Relaxed structures: MnFe2Ni3

In MnFe2Ni3, every Ni atom was replaced by Co, Pd or Pt. Each began in the structure of MnFe2Ni3, and the atoms and the lattice relaxed within its symmetry.

MnFe2Pd3 (P2/m), held on the lattice of MnFe2Ni3, spin-polarized, relaxed in PBE (GPAW):
{"group": "P2/m", "cell": {"a": 4.347, "b": 2.59, "c": 6.209, "beta": 91.73}, "sites": [["Fe", "2m", 0.1585, 0, 0.3378], ["Mn", "1d", 0.5, 0, 0], ["Pd", "1b", 0, 0.5, 0], ["Pd", "2n", 0.3391, 0.5, 0.6674]]}
